Computed properties of Co2PdNi (P-6m2)

The starting structure is that of Co (P6_3/mmc), with 1/4 of the Co replaced by Ni and 1/4 of the Co replaced by Pd in one ordered arrangement.

Method
PBE: plane-wave DFT (VASP), gave the structure
MACE-MPA-0: machine-learned potential, relaxed for itself

Computing times, on virtual CPUs of a shared server
Method | k-points | One run
PBE (VASP) | 16×16×5 | 2.2 min on 1 CPU
LAK (VASP) | 16×16×5 | 9.2 min on 2 CPUs
MACE-MPA-0 | n/a | under 1 s on 1 CPU
One run is the wall time to compute the 4-atom cell from scratch, at fixed geometry with those k-points, plus any analysis of its bands, orbitals and charges, which differs between methods.

The plasma energy is the unscreened one, from the bands' slopes on the Fermi surface, which was sampled on a fine grid of its own, and not on the k-mesh. It is not the plasmon's energy, which is shifted by transitions between bands. Among metals that have been measured, Drude fits to optical data mostly come within 10% of such values for simple and noble metals. They are up to about 40% lower for transition metals and their compounds, and lower still for strongly correlated ones. The mean over directions is a root mean square. Bulk Co2PdNi was computed with parallel spins. At its relaxed geometry under PBE, the lower of two antiparallel starts ends about 25 meV per magnetic atom higher, and no other order was tried.

Structure
The crystal is hexagonal (P-6m2). Its primitive cell in POSCAR format:
Co2PdNi
1.0
2.6007 0 0
-1.3004 2.2523 0
0 0 8.3361
Co Ni Pd
2 1 1
Direct
0.6667 0.3333 0.7643
0.6667 0.3333 0.2357
0 0 0
0.3333 0.6667 0.5

Properties
Formation energy (eV/atom): PBE gives 0.092, MACE-MPA-0 gives 0.095
Spin moment per atom (μB): PBE gives 1.15
Volume per atom (Å³): PBE gives 12.21, MACE-MPA-0 gives 12.28
Drude plasma energy (mean over directions), in eV: PBE gives 6.01

It has no band gap in PBE, and the states at the Fermi level are mainly Co d and Ni d. Local-orbital PBE in the program CP2K has no result, as it didn't converge within the allowed steps.

Stability
At 0 K, MACE-MPA-0 finds no imaginary vibration in a supercell of 64 atoms. In PBE it is unstable against its elements.